Computed properties of SrRh3Zn2 (P6/mmm)

The starting structure is a calculated one from the Alexandria database (agm002246225).

Our DFT code relaxed the cell in r2SCAN, with our DFT code's soft PAW datasets, plane waves to 500 eV, Gaussian smearing of 0.1 eV. A copy was also relaxed with PBEsol (our DFT code).

Computing times, on virtual CPUs of a shared AMD EPYC server
Method | k-points | One run
r2SCAN (our DFT code) | 8×8×9 | 35 s on 1 CPU
PBEsol (our DFT code) | 8×8×9 | 25 s on 1 CPU
rMS-RPBEl (VASP) | 8×8×9 | not given
r2SCAN+rVV10 (VASP) | 8×8×9 | not given
HISS (our DFT code) | 7×7×7 | 40 s on 4 CPUs
HSE06 (our DFT code) | 7×7×7 | 43 s on 4 CPUs
One run is the wall time to compute the 6-atom cell from scratch, at fixed geometry with those k-points, plus any analysis of its bands, orbitals and charges, which differs between methods.

The plasma energy is the unscreened one, from the bands' slopes on the Fermi surface, which was sampled on a fine grid of its own, and not on the k-mesh. It is not the plasmon's energy, which is shifted by transitions between bands. Among metals that have been measured, Drude fits to optical data mostly come within 10% of such values for simple and noble metals. They are up to about 40% lower for transition metals and their compounds, and lower still for strongly correlated ones. The mean over directions is a root mean square. The product ρλ of resistivity and mean free path follows from the Fermi surface alone, which was sampled on a fine grid of its own, and not on the k-mesh. It assumes one mean free path λ for all electrons, and gives neither ρ nor λ by itself. The smaller it is, the less resistivity a thin film's or wire's surfaces add. As a guide to real films it is rough: among metals that have been measured, fits to resistivity against thickness match it for some, and are larger for most, at times tenfold. The mean over directions is a harmonic one.

The crystal is hexagonal (P6/mmm). Its primitive cell in extended XYZ format, in Å:
6
Lattice="5.5008 0 0 -2.7504 4.7639 0 0 0 3.979" pbc="T T T"
Zn 0 3.176 0
Zn 2.75 1.588 0
Sr 0 0 0
Rh 2.75 0 1.989
Rh 1.375 2.382 1.989
Rh -1.375 2.382 1.989

At 0 K, PBEsol finds an imaginary vibration in a supercell of 324 atoms, which may only come from too few k-points, though PBEsol in the program VASP finds no imaginary vibration at the zone centre.

Formation energy (eV/atom): r2SCAN gives −0.386, PBEsol gives −0.306
Volume per atom (Å³): r2SCAN gives 17.38, PBEsol gives 17.04
Drude plasma energy (mean over directions), in eV: r2SCAN gives 3.61, PBEsol gives 3.46
Resistivity times mean free path, ρλ (mean over directions), in 10⁻¹⁶ Ω m²: r2SCAN gives 15.2, PBEsol gives 13.6

It has no band gap in r2SCAN, and the states at the Fermi level are mainly Rh d. It has none in HISS or HSE06 either.